Relaxed structures: Co2Pt2NiAl

Films of Co2Pt2NiAl with (010) faces were cut to different thicknesses. Each has the bulk's composition, and bare surfaces. Indices refer to the conventional cell of the ordered crystal (C2/m). The in-plane lattice was held at the bulk's, and all atoms relaxed.

Co2Pt2NiAl (C2/m), spin-polarized, relaxed in r2SCAN:
{"group": "C2/m", "cell": {"a": 8.537, "b": 3.804, "c": 5.248, "beta": 113.92}, "sites": [["Al", "2c", 0, 0, 0.5], ["Co", "4i", 0.1742, 0.5, 0.3286], ["Ni", "2a", 0, 0, 0], ["Pt", "4i", 0.1555, 0.5, 0.8137]]}

The (010) surface of Co2Pt2NiAl (C2/m), 3.7 Å film, spin-polarized, relaxed in r2SCAN:
12
Lattice="7.9959 0.3094 0 -1.3652 5.0644 0 0 0 14.8446" pbc="T T F"
Al 3.998 0.155 6.395
Co 6.455 1.044 6.566
Pt 0.744 1.84 6.571
Ni 3.315 2.687 6.598
Pt 5.887 3.534 6.571
Co 0.176 4.33 6.566
Ni 0 0 8.246
Pt 2.572 0.847 8.274
Co 4.856 1.952 8.278
Co 1.774 3.422 8.278
Pt 4.059 4.527 8.274
Al -0.683 2.532 8.45

The (010) surface of Co2Pt2NiAl (C2/m), 3.7 Å film, spin-polarized, relaxed in PBEsol:
12
Lattice="8.1727 -0.0002 0 -1.588 4.973 0 0 0 14.8446" pbc="T T F"
Al 4.086 0 6.428
Pt 0.718 1.694 6.56
Ni 3.292 2.486 6.59
Pt 5.867 3.278 6.56
Co 6.528 0.841 6.669
Co 0.057 4.132 6.669
Co 4.937 1.645 8.175
Co 1.648 3.328 8.175
Ni 0 0 8.255
Pt 2.575 0.792 8.284
Pt 4.01 4.181 8.284
Al -0.794 2.486 8.416

The (010) surface of Co2Pt2NiAl (C2/m), 5.5 Å film, spin-polarized, relaxed in r2SCAN:
18
Lattice="7.9959 0.3094 0 -1.3652 5.0644 0 0 0 16.6891" pbc="T T F"
Al 3.998 0.155 6.501
Co 6.436 0.968 6.517
Pt 0.699 1.884 6.479
Pt 5.932 3.49 6.479
Co 0.195 4.406 6.517
Ni 3.315 2.687 6.625
Ni 0 0 8.345
Pt 2.462 0.941 8.345
Co 4.882 1.932 8.345
Al -0.683 2.532 8.345
Co 1.749 3.442 8.345
Pt 4.168 4.433 8.345
Ni 3.315 2.687 10.064
Al 3.998 0.155 10.188
Co 6.436 0.968 10.173
Pt 0.699 1.884 10.21
Pt 5.932 3.49 10.21
Co 0.195 4.406 10.173

The (010) surface of Co2Pt2NiAl (C2/m), 5.5 Å film, spin-polarized, relaxed in PBEsol:
18
Lattice="8.1727 -0.0002 0 -1.588 4.973 0 0 0 16.6891" pbc="T T F"
Al 4.086 0 6.52
Pt 0.689 1.727 6.526
Pt 5.895 3.246 6.526
Co 6.503 0.783 6.607
Ni 3.292 2.486 6.589
Co 0.082 4.19 6.607
Ni 0 0 8.345
Pt 2.484 0.847 8.345
Co 4.964 1.644 8.345
Al -0.794 2.486 8.345
Co 1.621 3.329 8.345
Pt 4.101 4.125 8.345
Co 6.503 0.783 10.082
Ni 3.292 2.486 10.1
Co 0.082 4.19 10.082
Al 4.086 0 10.169
Pt 0.689 1.727 10.163
Pt 5.895 3.246 10.163

The (010) surface of Co2Pt2NiAl (C2/m), 7.4 Å film, spin-polarized, relaxed in r2SCAN:
24
Lattice="7.9959 0.3094 0 -1.3652 5.0644 0 0 0 18.5337" pbc="T T F"
Al 3.998 0.155 6.388
Co 6.441 0.988 6.503
Pt 0.714 1.872 6.451
Pt 5.916 3.502 6.451
Co 0.19 4.386 6.503
Ni 3.315 2.687 6.565
Ni 0 0 8.319
Pt 2.52 0.91 8.284
Co 4.916 1.959 8.327
Al -0.683 2.532 8.347
Co 1.715 3.415 8.327
Pt 4.11 4.464 8.284
Al 3.998 0.155 10.187
Co 6.396 1.037 10.207
Pt 0.795 1.777 10.249
Ni 3.315 2.687 10.215
Pt 5.836 3.597 10.249
Co 0.235 4.337 10.207
Ni 0 0 11.969
Co 4.871 2.008 12.031
Co 1.76 3.365 12.031
Pt 2.601 0.815 12.083
Al -0.683 2.532 12.145
Pt 4.03 4.559 12.083

The (010) surface of Co2Pt2NiAl (C2/m), 7.4 Å film, spin-polarized, relaxed in PBEsol:
24
Lattice="8.1727 -0.0002 0 -1.588 4.973 0 0 0 18.5337" pbc="T T F"
Al 4.086 0 6.486
Pt 0.689 1.668 6.528
Pt 5.896 3.305 6.528
Co 6.488 0.85 6.635
Ni 3.292 2.486 6.601
Co 0.097 4.123 6.635
Ni 0 0 8.348
Pt 2.513 0.807 8.327
Co 4.96 1.695 8.285
Co 1.625 3.277 8.285
Pt 4.072 4.165 8.327
Al -0.794 2.486 8.397
Al 4.086 0 10.136
Co 6.505 0.791 10.249
Pt 0.78 1.679 10.207
Ni 3.292 2.486 10.186
Pt 5.805 3.294 10.207
Co 0.079 4.182 10.249
Ni 0 0 11.933
Co 4.977 1.636 11.899
Co 1.607 3.336 11.899
Pt 2.604 0.819 12.006
Al -0.794 2.486 12.048
Pt 3.981 4.154 12.006
